Trigonal V2IrC from first principles

V2IrC was derived from V2RhC (R3m) by replacing Rh by Ir.

r2SCAN: meta-GGA DFT, gave the structure
HSE06: hybrid DFT, relaxed for itself

Computing times, on virtual CPUs of a shared Intel Xeon server
Method | k-points | One run
r2SCAN | 15×15×15 | 2.9 min on 1 CPU
r2SCAN+SOC | 15×15×15 | 2.7 min on 2 CPUs
HSE06 | 12×12×12 | 59 s on 8 CPUs
One run is the wall time to compute the 4-atom cell from scratch, at fixed geometry with those k-points, plus any analysis of its bands, orbitals and charges, which differs between methods.

The formation energy's elemental references include diamond-cubic C. The plasma energy is the unscreened one, from the bands' slopes on the Fermi surface, which was sampled on a fine grid of its own, and not on the k-mesh. It is not the plasmon's energy, which is shifted by transitions between bands. Among metals that have been measured, Drude fits to optical data mostly come within 10% of such values for simple and noble metals. They are up to about 40% lower for transition metals and their compounds, and lower still for strongly correlated ones. The mean over directions is a root mean square, and can be far from the value in any one direction: here the values in the basal plane and along c differ by a factor of up to 1.7. Spin-orbit coupling can matter with Ir: in tests on metals with 5d elements, it lowered the plasma energy by 5% typically and 17% at most. The resistivity is only the part that phonons cause in a perfect, ordered crystal, by the Boltzmann equation with harmonic phonons and no thermal expansion. In tests, half of 74 compounds measured 1.1 to 2 times r2SCAN's value, or 1.2 to 2.1 times PBEsol's, in part from their defects. A quarter measured more, carbides often several times as much, and a few about a third less than was computed. Spin-orbit coupling is left out, and can matter with Ir: in tests with Ta, W, Re, Ir and Pt, leaving it out put the resistivity 4 to 36% low. The mean over directions is the inverse of the mean conductivity, and is near a polycrystal's value. HSE06 tends to make a metal's bands too wide and its moments too large, so a GGA is often nearer to measurement.

Property | r2SCAN | HSE06
Formation energy (eV/atom) | −0.632 | −0.676
Volume per atom (Å³) | 11.38 | 11.15
Resistivity from phonons at 300 K (mean over directions), in μΩ cm | 20.4 | n/a
Drude plasma energy (mean over directions), in eV | 4.00 | n/a

It has no band gap in r2SCAN, and the states at the Fermi level are mainly V d. It has none in HSE06 either.

At 0 K, r2SCAN finds no imaginary vibration in a supercell of 500 atoms.

The crystal is trigonal (R3m). Its primitive cell in extended XYZ format, in Å:
4
Lattice="2.8348 0 0 -1.4174 -2.455 0 0 1.6367 -6.5416" pbc="T T T"
C 1.417 0.818 -5.4
V 1.417 -0.818 -6.54
V 0 0 -4.265
Ir 0 -1.637 -2.1